Relaxed structures: PdSi

In PdSi, one Si atom in 16 was replaced by In or Sn. All runs used one cell of 32 atoms, in which the atoms and the lattice relaxed.

In substituting for Si in PdSi (Pnma), 1 in 16, relaxed in r2SCAN (doubtful: the k-mesh, or the interpolation on it, may be too coarse):
32
Lattice="-5.627 0 -6.1775 5.6429 0 -6.1922 5.635 -6.8961 -0.0073" pbc="T T T"
Pd -0.017 -0.86 -11.188
Pd 2.843 -4.289 -10.486
Si 6.71 -6.034 -9.783
Si 0.979 -2.573 -9.664
Si 4.636 -4.349 -8.834
Si -0.999 -0.823 -8.827
Pd 2.765 -6.034 -8.17
Pd 8.519 -6.034 -8.125
Pd 2.842 -2.632 -8.061
Pd 5.787 -6.034 -7.484
Pd 0.019 -2.569 -7.367
Pd 5.654 -2.603 -7.374
Si 1.775 -4.311 -6.639
Si 7.494 -4.304 -6.649
Si -3.86 -0.861 -6.632
Si 1.859 -0.868 -6.642
Si 9.464 -6.034 -5.752
Si 3.826 -2.607 -5.752
In 3.853 -6.034 -5.684
Si -1.809 -2.565 -5.745
Pd -0.025 -4.312 -5.003
Pd 5.707 -4.22 -4.981
Pd 0.072 -0.952 -4.974
Pd 2.835 -0.883 -4.302
Pd 2.735 -4.144 -4.204
Pd -2.9 -1.028 -4.196
Si 6.617 -6.034 -3.601
Si 0.971 -2.599 -3.48
Si 4.623 -4.28 -2.672
Si -1.012 -0.892 -2.664
Pd 2.834 -2.54 -1.876
Pd 5.617 -6.034 -1.221

In substituting for Si in PdSi (Pnma), 1 in 16, relaxed in PBEsol:
32
Lattice="-5.6101 0 -6.1309 5.6256 0 -6.1452 5.6179 -6.8559 -0.0071" pbc="T T T"
Pd -0.031 -0.858 -11.109
Pd 2.822 -4.26 -10.398
Si 6.688 -5.999 -9.714
Si 0.979 -2.564 -9.596
Si 4.619 -4.328 -8.757
Si -0.999 -0.814 -8.75
Pd 2.765 -5.999 -8.118
Pd 8.503 -5.999 -8.074
Pd 2.847 -2.623 -8.007
Pd 5.783 -5.999 -7.408
Pd 0.031 -2.555 -7.304
Pd 5.648 -2.587 -7.312
Si 1.766 -4.291 -6.593
Si 7.471 -4.277 -6.609
Si -3.852 -0.851 -6.586
Si 1.853 -0.865 -6.602
Si 9.438 -5.999 -5.699
Si 3.821 -2.595 -5.702
Si -1.797 -2.547 -5.695
In 3.836 -5.999 -5.637
Pd -0.039 -4.284 -4.971
Pd 5.683 -4.195 -4.956
Pd 0.065 -0.947 -4.949
Pd 2.814 -0.882 -4.26
Pd 2.713 -4.124 -4.166
Pd -2.905 -1.018 -4.159
Si 6.602 -5.999 -3.585
Si 0.972 -2.578 -3.458
Si 4.605 -4.256 -2.646
Si -1.013 -0.886 -2.639
Pd 2.839 -2.519 -1.869
Pd 5.608 -5.999 -1.204

In substituting for Si in PdSi (Pnma), 1 in 16, relaxed in HSE06:
32
Lattice="-5.6869 0 -6.1991 5.7028 0 -6.2136 5.6948 -6.7321 -0.0073" pbc="T T T"
Pd -0.018 -0.836 -11.224
Pd 2.876 -4.177 -10.523
Si 6.794 -5.891 -9.8
Si 0.994 -2.516 -9.681
Si 4.674 -4.26 -8.876
Si -1.021 -0.789 -8.869
Pd 2.776 -5.891 -8.198
Pd 8.614 -5.891 -8.159
Pd 2.872 -2.577 -8.082
Pd 5.866 -5.891 -7.499
Pd 0.019 -2.499 -7.398
Pd 5.714 -2.55 -7.405
Si 7.577 -4.201 -6.659
Si 1.882 -0.848 -6.651
Si 1.776 -4.211 -6.647
Si -3.918 -0.838 -6.64
Si 9.571 -5.891 -5.781
Si -1.811 -2.499 -5.778
Si 3.884 -2.55 -5.786
In 3.898 -5.891 -5.727
Pd -0.026 -4.213 -5.018
Pd 5.778 -4.126 -5.001
Pd 0.083 -0.924 -4.994
Pd 2.868 -0.873 -4.316
Pd 2.753 -4.033 -4.221
Pd -2.941 -1.017 -4.214
Si 6.697 -5.891 -3.6
Si 0.986 -2.533 -3.475
Si 4.66 -4.171 -2.701
Si -1.035 -0.878 -2.694
Pd 2.864 -2.473 -1.875
Pd 5.666 -5.891 -1.227

Sn substituting for Si in PdSi (Pnma), 1 in 16, relaxed in r2SCAN:
32
Lattice="-5.6373 0 -6.1715 5.6492 0 -6.1824 5.6433 -6.9156 -0.0055" pbc="T T T"
Pd -0.013 -0.86 -11.175
Pd 2.839 -4.316 -10.466
Si 6.7 -6.051 -9.757
Si 0.985 -2.579 -9.662
Si 4.649 -4.351 -8.831
Si -0.994 -0.836 -8.826
Pd 2.781 -6.051 -8.152
Pd 8.516 -6.051 -8.107
Pd 2.846 -2.638 -8.057
Pd 5.772 -6.051 -7.458
Pd 0.016 -2.573 -7.357
Pd 5.659 -2.613 -7.362
Si 1.764 -4.309 -6.646
Si 7.506 -4.314 -6.638
Si -3.879 -0.877 -6.641
Si 1.863 -0.873 -6.633
Sn 3.843 -6.051 -5.68
Si 9.472 -6.051 -5.742
Si -1.815 -2.599 -5.736
Si 3.828 -2.588 -5.741
Pd -0.019 -4.327 -4.998
Pd 5.704 -4.238 -4.973
Pd 0.061 -0.949 -4.967
Pd 2.833 -0.871 -4.289
Pd 2.754 -4.17 -4.206
Pd -2.889 -1.016 -4.2
Si 6.628 -6.051 -3.578
Si 0.979 -2.608 -3.485
Si 4.633 -4.293 -2.65
Si -1.01 -0.893 -2.645
Pd 2.84 -2.549 -1.88
Pd 5.63 -6.051 -1.211

Sn substituting for Si in PdSi (Pnma), 1 in 16, relaxed in PBEsol:
32
Lattice="-5.6184 0 -6.1223 5.6297 0 -6.1326 5.624 -6.8816 -0.0052" pbc="T T T"
Pd -0.028 -0.859 -11.092
Pd 2.816 -4.291 -10.374
Si 6.679 -6.021 -9.686
Si 0.983 -2.571 -9.59
Si 4.629 -4.335 -8.75
Si -0.996 -0.826 -8.745
Pd 2.78 -6.021 -8.095
Pd 8.5 -6.021 -8.054
Pd 2.85 -2.63 -7.999
Pd 5.768 -6.021 -7.38
Pd 0.028 -2.559 -7.291
Pd 5.652 -2.602 -7.296
Si 1.754 -4.291 -6.599
Si 7.48 -4.292 -6.597
Si -3.87 -0.87 -6.594
Si 1.856 -0.87 -6.591
Si 9.444 -6.021 -5.686
Si -1.804 -2.583 -5.681
Si 3.82 -2.578 -5.687
Sn 3.827 -6.021 -5.627
Pd -0.033 -4.303 -4.964
Pd 5.677 -4.216 -4.945
Pd 0.053 -0.945 -4.94
Pd 2.731 -4.152 -4.165
Pd -2.894 -1.009 -4.16
Pd 2.81 -0.87 -4.246
Si 6.609 -6.021 -3.562
Si 0.978 -2.59 -3.462
Si 4.613 -4.272 -2.621
Si -1.011 -0.889 -2.616
Pd 2.844 -2.531 -1.872
Pd 5.621 -6.021 -1.193

Sn substituting for Si in PdSi (Pnma), 1 in 16, relaxed in HSE06:
32
Lattice="-5.6611 0 -6.1689 5.6716 0 -6.1785 5.6664 -6.82 -0.0048" pbc="T T T"
Pd -0.015 -0.852 -11.168
Pd 2.849 -4.26 -10.46
Si 6.733 -5.968 -9.744
Si 0.995 -2.552 -9.65
Si 4.659 -4.302 -8.829
Si -1.007 -0.813 -8.825
Pd 2.781 -5.968 -8.144
Pd 8.557 -5.968 -8.109
Pd 2.86 -2.612 -8.051
Pd 5.807 -5.968 -7.444
Pd 5.684 -2.585 -7.359
Pd 0.018 -2.53 -7.355
Si 1.759 -4.251 -6.635
Si 7.536 -4.252 -6.634
Si -3.908 -0.864 -6.63
Si 1.87 -0.863 -6.629
Sn 3.86 -5.968 -5.685
Si 9.519 -5.968 -5.744
Si -1.815 -2.564 -5.737
Si 3.851 -2.551 -5.742
Pd -0.02 -4.263 -4.994
Pd 5.728 -4.184 -4.973
Pd 0.062 -0.931 -4.969
Pd 2.843 -0.855 -4.287
Pd 2.759 -4.109 -4.203
Pd -2.907 -1.006 -4.199
Si 6.659 -5.968 -3.571
Si 0.99 -2.563 -3.476
Si 4.643 -4.228 -2.654
Si -1.023 -0.887 -2.649
Pd 2.855 -2.503 -1.877
Pd 5.649 -5.968 -1.207
